Relaxed structures: Nb2CSi

In Nb2CSi, one Nb atom in 16 was replaced by V or Hf. All runs used one cell of 32 atoms, in which the atoms and the lattice relaxed.

Nb2CSi (P63/mmc), relaxed in r2SCAN+SOC:
{"group": "P6_3/mmc", "cell": {"a": 3.229, "c": 12.335}, "sites": [["C", "2a", 0, 0, 0], ["Nb", "4f", "1/3", "2/3", 0.5969], ["Si", "2c", "1/3", "2/3", 0.25]]}

Nb2CSi (P63/mmc), relaxed in HSE06:
{"group": "P6_3/mmc", "cell": {"a": 3.206, "c": 12.306}, "sites": [["C", "2a", 0, 0, 0], ["Nb", "4f", "1/3", "2/3", 0.0963], ["Si", "2d", "1/3", "2/3", 0.75]]}

V substituting for Nb in Nb2CSi (P63/mmc), 1 in 16, relaxed in r2SCAN:
{"group": "P3m1", "cell": {"a": 6.419, "c": 12.336}, "sites": [["C", "1b", "1/3", "2/3", 0.5017], ["C", "1b", "1/3", "2/3", 0.9985], ["C", "3d", 0.3267, 0.1634, 0.5032], ["C", "3d", 0.3371, 0.1685, 0.9995], ["Nb", "1a", 0, 0, 0.9071], ["Nb", "1c", "2/3", "1/3", 0.0961], ["Nb", "1c", "2/3", "1/3", 0.4057], ["Nb", "3d", 0.0002, 0.5001, 0.5986], ["Nb", "3d", 0.0006, 0.5003, 0.9001], ["Nb", "3d", 0.1662, 0.3324, 0.4046], ["Nb", "3d", 0.1671, 0.3341, 0.0972], ["Si", "1a", 0, 0, 0.2503], ["Si", "1c", "2/3", "1/3", 0.749], ["Si", "3d", 0.156, 0.312, 0.7465], ["Si", "3d", 0.5006, 0.0013, 0.2511], ["V", "1a", 0, 0, 0.5895]]}

V substituting for Nb in Nb2CSi (P63/mmc), 1 in 16, relaxed in PBEsol:
{"group": "P3m1", "cell": {"a": 6.337, "c": 12.402}, "sites": [["C", "1b", "1/3", "2/3", 0.5017], ["C", "1b", "1/3", "2/3", 0.9984], ["C", "3d", 0.3274, 0.1637, 0.5033], ["C", "3d", 0.3373, 0.1686, 0.9994], ["Nb", "1a", 0, 0, 0.9086], ["Nb", "1c", "2/3", "1/3", 0.0951], ["Nb", "1c", "2/3", "1/3", 0.4072], ["Nb", "3d", 0.0005, 0.5002, 0.5983], ["Nb", "3d", 0.0008, 0.5004, 0.9006], ["Nb", "3d", 0.1663, 0.3327, 0.4053], ["Nb", "3d", 0.1672, 0.3344, 0.0964], ["Si", "1a", 0, 0, 0.2503], ["Si", "1c", "2/3", "1/3", 0.7491], ["Si", "3d", 0.1542, 0.3084, 0.7464], ["Si", "3d", 0.5011, 0.0022, 0.2511], ["V", "1a", 0, 0, 0.5875]]}

V substituting for Nb in Nb2CSi (P63/mmc), 1 in 16, relaxed in r2SCAN+SOC:
{"group": "P3m1", "cell": {"a": 6.419, "c": 12.337}, "sites": [["C", "1b", "1/3", "2/3", 0.5017], ["C", "1b", "1/3", "2/3", 0.9985], ["C", "3d", 0.3267, 0.1633, 0.5032], ["C", "3d", 0.337, 0.1685, 0.9995], ["Nb", "1a", 0, 0, 0.9071], ["Nb", "1c", "2/3", "1/3", 0.0961], ["Nb", "1c", "2/3", "1/3", 0.4057], ["Nb", "3d", 0.0002, 0.5001, 0.5986], ["Nb", "3d", 0.0006, 0.5003, 0.9001], ["Nb", "3d", 0.1662, 0.3324, 0.4046], ["Nb", "3d", 0.1671, 0.3341, 0.0971], ["Si", "1a", 0, 0, 0.2503], ["Si", "1c", "2/3", "1/3", 0.749], ["Si", "3d", 0.1559, 0.3118, 0.7465], ["Si", "3d", 0.5006, 0.0012, 0.2511], ["V", "1a", 0, 0, 0.5895]]}

V substituting for Nb in Nb2CSi (P63/mmc), 1 in 16, relaxed in HSE06:
{"group": "P3m1", "cell": {"a": 6.378, "c": 12.291}, "sites": [["C", "1b", "1/3", "2/3", 0.5015], ["C", "1b", "1/3", "2/3", 0.9985], ["C", "3d", 0.3261, 0.163, 0.5035], ["C", "3d", 0.3368, 0.1684, 0.9994], ["Nb", "1a", 0, 0, 0.9071], ["Nb", "1c", "2/3", "1/3", 0.0955], ["Nb", "1c", "2/3", "1/3", 0.4064], ["Nb", "3d", 0.0004, 0.5002, 0.598], ["Nb", "3d", 0.0005, 0.5002, 0.9007], ["Nb", "3d", 0.1662, 0.3323, 0.4053], ["Nb", "3d", 0.167, 0.3341, 0.0964], ["Si", "1a", 0, 0, 0.2502], ["Si", "1c", "2/3", "1/3", 0.749], ["Si", "3d", 0.1566, 0.3132, 0.7463], ["Si", "3d", 0.5006, 0.0013, 0.2511], ["V", "1a", 0, 0, 0.5895]]}

Hf substituting for Nb in Nb2CSi (P63/mmc), 1 in 16, relaxed in r2SCAN:
{"group": "P3m1", "cell": {"a": 6.459, "c": 12.404}, "sites": [["C", "1b", "1/3", "2/3", 0.0012], ["C", "1b", "1/3", "2/3", 0.499], ["C", "3d", 0.3315, 0.1658, 0.0006], ["C", "3d", 0.3322, 0.1661, 0.4981], ["Hf", "1a", 0, 0, 0.5996], ["Nb", "1a", 0, 0, 0.9019], ["Nb", "1c", "2/3", "1/3", 0.0974], ["Nb", "1c", "2/3", "1/3", 0.4022], ["Nb", "3d", 0.1665, 0.333, 0.0973], ["Nb", "3d", 0.1669, 0.3337, 0.4014], ["Nb", "3d", 0.5, 0.0001, 0.9055], ["Nb", "3d", 0.5004, 0.0008, 0.5951], ["Si", "1a", 0, 0, 0.25], ["Si", "1c", "2/3", "1/3", 0.7497], ["Si", "3d", 0.1722, 0.3443, 0.7524], ["Si", "3d", 0.5003, 0.0006, 0.2494]]}

Hf substituting for Nb in Nb2CSi (P63/mmc), 1 in 16, relaxed in PBEsol:
{"group": "P3m1", "cell": {"a": 6.378, "c": 12.465}, "sites": [["C", "1b", "1/3", "2/3", 0.0011], ["C", "1b", "1/3", "2/3", 0.4989], ["C", "3d", 0.3317, 0.1658, 0.0007], ["C", "3d", 0.333, 0.1665, 0.4981], ["Hf", "1a", 0, 0, 0.599], ["Nb", "1a", 0, 0, 0.9029], ["Nb", "1c", "2/3", "1/3", 0.0966], ["Nb", "1c", "2/3", "1/3", 0.4027], ["Nb", "3d", 0.1664, 0.3328, 0.0964], ["Nb", "3d", 0.1667, 0.3334, 0.4024], ["Nb", "3d", 0.5001, 0.0002, 0.9063], ["Nb", "3d", 0.5004, 0.0007, 0.5943], ["Si", "1a", 0, 0, 0.2499], ["Si", "1c", "2/3", "1/3", 0.7498], ["Si", "3d", 0, 0.5, 0.2494], ["Si", "3d", 0.172, 0.344, 0.7523]]}

Hf substituting for Nb in Nb2CSi (P63/mmc), 1 in 16, relaxed in r2SCAN+SOC:
{"group": "P3m1", "cell": {"a": 6.458, "c": 12.408}, "sites": [["C", "1b", "1/3", "2/3", 0.0011], ["C", "1b", "1/3", "2/3", 0.499], ["C", "3d", 0.3316, 0.1658, 0.0006], ["C", "3d", 0.3322, 0.1661, 0.4982], ["Hf", "1a", 0, 0, 0.5995], ["Nb", "1a", 0, 0, 0.902], ["Nb", "1c", "2/3", "1/3", 0.0973], ["Nb", "1c", "2/3", "1/3", 0.4022], ["Nb", "3d", 0.1665, 0.333, 0.0973], ["Nb", "3d", 0.1669, 0.3337, 0.4014], ["Nb", "3d", 0.5, 0.0001, 0.9054], ["Nb", "3d", 0.5004, 0.0008, 0.5951], ["Si", "1a", 0, 0, 0.2499], ["Si", "1c", "2/3", "1/3", 0.7497], ["Si", "3d", 0.172, 0.3441, 0.7524], ["Si", "3d", 0.5003, 0.0007, 0.2494]]}

Hf substituting for Nb in Nb2CSi (P63/mmc), 1 in 16, relaxed in HSE06:
{"group": "P3m1", "cell": {"a": 6.413, "c": 12.387}, "sites": [["C", "1b", "1/3", "2/3", 0.0013], ["C", "1b", "1/3", "2/3", 0.4989], ["C", "3d", 0.3316, 0.1658, 0.0007], ["C", "3d", 0.3327, 0.1663, 0.4977], ["Hf", "1a", 0, 0, 0.5993], ["Nb", "1a", 0, 0, 0.9027], ["Nb", "1c", "2/3", "1/3", 0.0968], ["Nb", "1c", "2/3", "1/3", 0.4025], ["Nb", "3d", 0.1664, 0.3329, 0.0966], ["Nb", "3d", 0.1668, 0.3335, 0.4019], ["Nb", "3d", 0.5, 0.0001, 0.9064], ["Nb", "3d", 0.5005, 0.001, 0.5942], ["Si", "1a", 0, 0, 0.2501], ["Si", "1c", "2/3", "1/3", 0.7496], ["Si", "3d", 0.1725, 0.345, 0.7526], ["Si", "3d", 0.5002, 0.0004, 0.2494]]}
